Relaxed structures: ScAu8Ga2

Films of ScAu8Ga2 with (001) faces were cut to different thicknesses. Each has the bulk's composition, and bare surfaces. Indices refer to the conventional cell of the ordered crystal (C2/m). The in-plane lattice was held at the bulk's, and all atoms relaxed.

The (001) surface of ScAu8Ga2 (C2/m), 6.5 Å film, relaxed in PBEsol:
11
Lattice="3.8792 0 0 -1.9396 7.4452 0 0 0 18.84" pbc="T T F"
Au 1.94 4.507 6.858
Ga 1.94 2.019 7.332
Au 0 6.298 7.45
Au 0 0.669 8.128
Au 0 3.459 8.662
Sc 1.94 5.55 9.42
Au 1.94 0.196 10.178
Au 1.94 2.986 10.712
Au 0 4.802 11.39
Ga 0 1.636 11.508
Au 1.94 6.593 11.982

The (001) surface of ScAu8Ga2 (C2/m), 13.0 Å film, relaxed in PBEsol:
22
Lattice="3.8792 0 0 -1.9396 7.4452 0 0 0 25.323" pbc="T T F"
Au 1.94 4.857 6.776
Ga 1.94 1.891 7.2
Au 0 6.644 7.537
Au 0 3.647 8.227
Au 0 0.83 8.7
Sc 1.94 5.499 9.418
Au 1.94 2.675 10.074
Au 0 7.265 10.561
Au 0 4.465 11.238
Ga 0 1.566 11.579
Au 1.94 6.321 12.386
Au 1.94 2.884 12.937
Ga 1.94 0.194 13.744
Au 0 4.74 14.085
Au 0 1.94 14.762
Au 1.94 6.53 15.249
Sc 1.94 3.706 15.905
Au 1.94 0.93 16.623
Au 0 5.558 17.096
Au 0 2.561 17.786
Ga 1.94 7.314 18.123
Au 1.94 4.348 18.547

The (001) surface of ScAu8Ga2 (C2/m), 19.4 Å film, relaxed in PBEsol:
33
Lattice="3.8792 0 0 -1.9396 7.4452 0 0 0 31.8061" pbc="T T F"
Au 1.94 4.816 6.77
Ga 1.94 1.861 7.193
Au 0 6.613 7.528
Au 0 3.612 8.224
Au 0 0.794 8.704
Sc 1.94 5.47 9.409
Au 1.94 2.646 10.075
Au 0 7.238 10.567
Au 0 4.429 11.227
Ga 0 1.54 11.589
Au 1.94 6.266 12.367
Au 1.94 2.852 12.96
Ga 1.94 0.156 13.707
Au 0 4.697 14.072
Au 0 1.893 14.789
Au 1.94 6.474 15.217
Sc 1.94 3.655 15.903
Au 1.94 0.836 16.589
Au 0 5.417 17.017
Au 0 2.613 17.734
Ga 1.94 7.154 18.099
Au 1.94 4.458 18.846
Au 1.94 1.044 19.439
Ga 0 5.77 20.217
Au 0 2.881 20.579
Au 0 0.072 21.239
Au 1.94 4.664 21.731
Sc 1.94 1.84 22.397
Au 0 6.516 23.103
Au 0 3.698 23.582
Au 0 0.697 24.278
Ga 1.94 5.449 24.613
Au 1.94 2.494 25.036
